Computed properties of SrCaAu4Al2 (C2/m)

This crystal was derived from CaCu2Al (P63/mmc) by replacing Cu by Au, then replacing 50% of the Ca by Sr in an ordered pattern.

Method
VASP relaxed the cell in r2SCAN, with PBE PAW potentials (Al, Ca_sv, Sr_sv, Au), a 450 eV cutoff, Gaussian smearing of 0.1 eV. A copy was also relaxed with PBEsol (VASP) and the machine-learned potential PET-OMat-S.

Computing times, on virtual CPUs of a shared Intel Xeon server
Method | k-points | One run
r2SCAN (VASP) | 8×8×8 | not given
r2SCAN (GPAW) | 8×8×8 | 89 min on 8 CPUs
PBEsol (VASP) | 8×8×8 | not given
mBEEF (VASP) | 8×8×8 | not given
PET-OMat-S | n/a | under 1 s on 1 CPU
One run is the wall time to compute the 16-atom cell from scratch, at fixed geometry with those k-points, plus any analysis of its bands, orbitals and charges, which differs between methods.

The density of states is a broadened average over interpolated bands, and can be 20% or more from the value at the Fermi level itself.

Properties
Property | r2SCAN | PBEsol | PET-OMat-S
Formation energy (eV/atom) | −0.694 | −0.641 | −0.661
Volume per atom (Å³) | 22.49 | 21.78 | 23.23
Bulk modulus (GPa) | n/a | n/a | 52
Density of states within 0.4 eV of E_F (states/eV per atom) | 0.40 | 0.43 | n/a

It has no band gap in r2SCAN, and the states at the Fermi level are mainly Au p and Au d.

Stability
At 0 K, PET-OMat-S finds no imaginary vibration in a supercell of 64 atoms. Its r2SCAN energy of mixing from CaAu2Al and SrAu2Al in the P63/mmc structure is +14 meV/atom.

Structure
Monoclinic, C2/m (No. 12), with a = 22.223 Å, b = 4.461 Å, c = 7.738 Å, β = 110.3°
Al 2a (0, 0, 0), 2d (0, 1/2, 1/2), 4i (0.2497, 0, 0.252)
Sr 4i (0.1241, 0, 0.795)
Ca 4i (0.6262, 0, 0.292)
Au 4i (0.7214, 0, 0.059), 4i (0.2178, 0, 0.547), 4i (0.4731, 0, 0.140), 4i (0.0333, 0, 0.366)